Relaxed structures: Ti3CN2

Biaxial strain was applied to Ti3CN2 in the (0001) plane. Positive strain is tensile. Indices refer to the conventional cell of the ordered crystal (P-3m1). On the cubic axes of the simpler crystal in which C and N aren't told apart, (0001) is of the type {111}. The atoms and the rest of the lattice relaxed, so that the only stress is the imposed one.

Ti3CN2 (P-3m1), -0.8% biaxial strain in the (0001) plane, relaxed in PBE (VASP):
{"group": "P-3m1", "cell": {"a": 3.001, "c": 7.445}, "sites": [["C", "1a", 0, 0, 0], ["N", "2d", "1/3", "2/3", 0.6631], ["Ti", "1b", 0, 0, 0.5], ["Ti", "2d", "1/3", "2/3", 0.1653]]}

Ti3CN2 (P-3m1), +0.8% biaxial strain in the (0001) plane, relaxed in PBE (VASP):
{"group": "P-3m1", "cell": {"a": 3.05, "c": 7.375}, "sites": [["C", "1a", 0, 0, 0], ["N", "2d", "1/3", "2/3", 0.6626], ["Ti", "1b", 0, 0, 0.5], ["Ti", "2d", "1/3", "2/3", 0.1651]]}

Ti3CN2 (P-3m1), +1.6% biaxial strain in the (0001) plane, relaxed in PBE (VASP):
{"group": "P-3m1", "cell": {"a": 3.074, "c": 7.341}, "sites": [["C", "1a", 0, 0, 0], ["N", "2d", "1/3", "2/3", 0.6624], ["Ti", "1b", 0, 0, 0.5], ["Ti", "2d", "1/3", "2/3", 0.165]]}

Ti3CN2 (P-3m1), +1.6% biaxial strain in the (0001) plane, other dimensions held, relaxed in PBE (VASP):
{"group": "P-3m1", "cell": {"a": 3.074, "c": 7.409}, "sites": [["C", "1a", 0, 0, 0], ["N", "2d", "1/3", "2/3", 0.6624], ["Ti", "1b", 0, 0, 0.5], ["Ti", "2d", "1/3", "2/3", 0.1648]]}
